Orthorhombic WPN3 from first principles

This crystal was modelled from TiPN3 (Amm2) by replacing Ti by Mo, then replacing Mo by W.

The geometry is from PBEsol (VASP, 520 eV cutoff) under symmetry constraints. Values from the machine-learned potential MACE-MPA-0 follow a separate relaxation.

Computing times, on virtual CPUs of a shared server
Method | k-points | One run
PBEsol (VASP) | 13×8×8 | not given
TPSS (Quantum ESPRESSO) | 13×8×8 | 5.7 min on 4 CPUs
MACE-MPA-0 | n/a | under 1 s on 1 CPU
One run is the wall time to compute the 5-atom cell from scratch, at fixed geometry with those k-points, plus any analysis of its bands, orbitals and charges, which differs between methods.

The density of states is a broadened average over interpolated bands, and can be 20% or more from the value at the Fermi level itself. The orbitals' densities at the program's own Fermi level add up to more than the PBEsol density of states. Two such values in three are over 10% too low, and some by half. The formation energy's elemental references include orthorhombic P.

The crystal is orthorhombic, Amm2 (No. 38), with a = 2.755 Å, b = 5.341 Å, c = 9.055 Å. Its sites are N 4e (1/2, 0.244, 0.481), 2a (0, 0, 0.184); P 2b (1/2, 0, 0.076); W 2a (0, 0, 0.406).

Property | PBEsol | MACE-MPA-0
Formation energy (eV/atom) | −0.430 | −0.200
Volume per atom (Å³) | 13.32 | 13.57
Density of states at E_F (states/eV per atom) | 0.12 | n/a

It has no band gap in PBEsol, and the states at the Fermi level are mainly W d.

At 0 K, MACE-MPA-0 finds it unstable against strain.